Relaxed structures: Hf3NbS8

One point defect at a time was put into Hf3NbS8: S vacancy (site 2 of 4); S interstitial; Nb interstitial. The perfect cell has 36 atoms. Its lattice was held, and the atoms relaxed.

A neutral S vacancy (site 2 of 4) in Hf3NbS8 (P-3m1), 36-atom cell, relaxed in r2SCAN+D3(BJ):
{"group": "P31m", "cell": {"a": 6.182, "c": 23.481}, "sites": [["Hf", "3c", 0, 0.6666, 0.248], ["Hf", "3c", 0, 0.6666, 0.752], ["Hf", "3c", 0, 0.6667, 0.4999], ["Nb", "3c", 0, 0.5984, 0.0041], ["S", "1a", 0, 0, 0.1859], ["S", "1a", 0, 0, 0.4376], ["S", "1a", 0, 0, 0.6898], ["S", "2b", "1/3", "2/3", 0.1853], ["S", "2b", "1/3", "2/3", 0.4376], ["S", "2b", "1/3", "2/3", 0.6898], ["S", "2b", "1/3", "2/3", 0.9369], ["S", "3c", 0, 0.2939, 0.0591], ["S", "3c", 0, 0.3329, 0.8145], ["S", "3c", 0, 0.3333, 0.5622], ["S", "3c", 0, 0.3336, 0.3102]]}

A neutral S vacancy (site 2 of 4) in Hf3NbS8 (P-3m1), 36-atom cell, relaxed in rVV10:
{"group": "P31m", "cell": {"a": 6.251, "c": 23.418}, "sites": [["Hf", "3c", 0, 0.6665, 0.2484], ["Hf", "3c", 0, 0.6666, 0.7517], ["Hf", "3c", 0, 0.6667, 0.5], ["Nb", "3c", 0, 0.598, 0.0039], ["S", "1a", 0, 0, 0.1853], ["S", "1a", 0, 0, 0.4367], ["S", "1a", 0, 0, 0.6886], ["S", "2b", "1/3", "2/3", 0.1846], ["S", "2b", "1/3", "2/3", 0.4367], ["S", "2b", "1/3", "2/3", 0.6886], ["S", "2b", "1/3", "2/3", 0.9353], ["S", "3c", 0, 0.2936, 0.0598], ["S", "3c", 0, 0.3327, 0.8152], ["S", "3c", 0, 0.3333, 0.5633], ["S", "3c", 0, 0.3336, 0.3115]]}

A neutral S interstitial in Hf3NbS8 (P-3m1), 36-atom cell, relaxed in r2SCAN+D3(BJ):
37
Lattice="5.3535 -3.0909 0 -5.3535 -3.0909 0 0 0 -23.4813" pbc="T T T"
Nb -1.776 -3.184 -23.403
Nb 1.785 -3.161 -23.4
Nb -0.008 -0.093 -23.403
S 0.001 -4.201 -21.968
S -1.786 -1.11 -21.968
S 1.785 -1.107 -21.968
S -1.784 -5.075 -19.155
S 1.785 -5.075 -19.155
S 0 -1.984 -19.155
Hf 0 -6.104 -17.696
Hf -1.785 -3.013 -17.696
Hf 1.785 -3.013 -17.696
S -3.569 -4.041 -16.238
S 0 -4.04 -16.238
S 3.569 -4.04 -16.238
S -1.784 -4.886 -13.356
S 1.785 -4.89 -13.355
S -0.001 -1.795 -13.356
Hf 0 -5.915 -11.896
Hf -1.785 -2.824 -11.896
Hf 1.785 -2.824 -11.902
S -3.569 -3.863 -10.432
S -0.004 -3.847 -10.444
S 3.573 -3.847 -10.444
S 0.758 -5.263 -7.535
S -2.542 -2.172 -7.535
S 0.048 -2.205 -7.066
S 3.521 -2.205 -7.066
Hf 1.785 -3.527 -5.936
Hf -1.713 -3.411 -5.482
Hf -0.071 -0.32 -5.482
S 0.119 -4.356 -4.166
S -1.904 -1.266 -4.166
S 1.785 -1.322 -4.241
S 0 -2.147 -1.361
S 3.569 -2.147 -1.361
S -3.569 -2.147 -1.348

A neutral S interstitial in Hf3NbS8 (P-3m1), 36-atom cell, relaxed in rVV10:
37
Lattice="5.4132 -3.1253 0 -5.4132 -3.1253 0 0 0 -23.4176" pbc="T T T"
Nb -1.797 -3.213 -23.336
Nb 1.804 -3.194 -23.331
Nb -0.008 -0.087 -23.336
S 0.001 -4.243 -21.88
S -1.805 -1.118 -21.88
S 1.804 -1.115 -21.88
S -1.804 -5.149 -19.122
S 1.804 -5.149 -19.122
S 0 -2.024 -19.122
Hf 0 -6.19 -17.646
Hf -1.804 -3.064 -17.646
Hf 1.804 -3.064 -17.646
S -3.609 -4.103 -16.171
S 0 -4.103 -16.171
S 3.609 -4.103 -16.171
S -1.804 -4.954 -13.347
S 1.804 -4.96 -13.346
S -0.001 -1.829 -13.347
Hf 0.001 -5.995 -11.869
Hf -1.805 -2.87 -11.869
Hf 1.804 -2.869 -11.877
S -3.609 -3.922 -10.387
S -0.004 -3.902 -10.402
S 3.613 -3.902 -10.402
S 0.762 -5.298 -7.539
S -2.566 -2.173 -7.539
S 0.058 -2.201 -7.07
S 3.551 -2.201 -7.07
Hf 1.804 -3.547 -5.926
Hf -1.734 -3.432 -5.457
Hf -0.07 -0.306 -5.457
S 1.804 -1.306 -4.197
S 0.12 -4.38 -4.131
S -1.925 -1.255 -4.131
S -3.609 -2.166 -1.363
S 0.001 -2.166 -1.376
S 3.608 -2.166 -1.376

A neutral Nb interstitial in Hf3NbS8 (P-3m1), 36-atom cell, relaxed in r2SCAN+D3(BJ) (doubtful: the result may have an error that comes from the set-up or the analysis):
37
Lattice="5.3535 -3.0909 0 -5.3535 -3.0909 0 0 0 -23.4813" pbc="T T T"
S -0.813 -2.128 -22.318
S 2.67 -1.979 -22.318
S 0.996 -5.106 -22.217
S -0.852 -4.112 -19.255
S 2.72 -4.11 -19.253
S 0.933 -1.021 -19.255
Hf 0.934 -5.141 -17.795
Hf -0.851 -2.051 -17.795
Hf 2.718 -2.05 -17.795
S -2.636 -3.081 -16.333
S 0.934 -3.081 -16.333
S 4.503 -3.081 -16.332
S 0.911 -5.155 -13.246
S -0.874 -2.064 -13.246
S 2.695 -2.064 -13.246
Hf -2.658 -3.094 -11.787
Hf 0.911 -3.094 -11.787
Hf 4.48 -3.094 -11.787
S -0.874 -4.124 -10.322
S 2.695 -4.125 -10.323
S 0.911 -1.033 -10.322
S 2.725 -2.098 -7.388
S -0.889 -2.021 -7.388
S 0.884 -5.17 -7.343
Hf -2.618 -3.119 -5.987
Hf 0.909 -3.046 -5.987
Hf 4.517 -3.072 -5.825
S 2.634 -4.16 -4.426
S -0.882 -4.042 -4.406
S 0.978 -1.082 -4.406
Nb 0.753 -5.246 -2.907
S 4.303 -3.196 -1.846
S -2.699 -3.058 -1.576
S 0.922 -3.148 -1.576
Nb -0.741 -4.452 -0.253
Nb 0.694 -0.755 -0.253
Nb 2.962 -3.97 -0.125

A neutral Nb interstitial in Hf3NbS8 (P-3m1), 36-atom cell, relaxed in rVV10 (doubtful: the result may have an error that comes from the set-up or the analysis):
37
Lattice="5.4132 -3.1253 0 -5.4132 -3.1253 0 0 0 -23.4176" pbc="T T T"
S -0.818 -2.148 -22.191
S 2.705 -1.999 -22.191
S 1.007 -5.163 -22.095
S -0.855 -4.154 -19.201
S 2.757 -4.152 -19.199
S 0.949 -1.029 -19.201
Hf 0.95 -5.195 -17.723
Hf -0.854 -2.07 -17.722
Hf 2.755 -2.07 -17.722
S -2.659 -3.112 -16.245
S 0.95 -3.112 -16.245
S 4.56 -3.111 -16.244
S 0.922 -5.212 -13.249
S -0.883 -2.087 -13.249
S 2.726 -2.086 -13.249
Hf -2.687 -3.128 -11.773
Hf 0.922 -3.128 -11.773
Hf 4.53 -3.128 -11.774
S -0.883 -4.17 -10.291
S 2.726 -4.17 -10.292
S 0.921 -1.045 -10.291
S 0.89 -5.23 -7.4
S -0.902 -2.056 -7.44
S 2.743 -2.118 -7.44
Hf -2.664 -3.152 -6.015
Hf 0.912 -3.096 -6.015
Hf 4.548 -3.118 -5.88
S 2.666 -4.205 -4.429
S -0.9 -4.104 -4.416
S 0.97 -1.093 -4.416
Nb 0.777 -5.295 -2.882
S 4.346 -3.235 -1.83
S 0.929 -3.173 -1.551
S -2.722 -3.1 -1.551
Nb -0.749 -4.498 -0.214
Nb 0.705 -0.765 -0.214
Nb 2.995 -4.015 -0.074
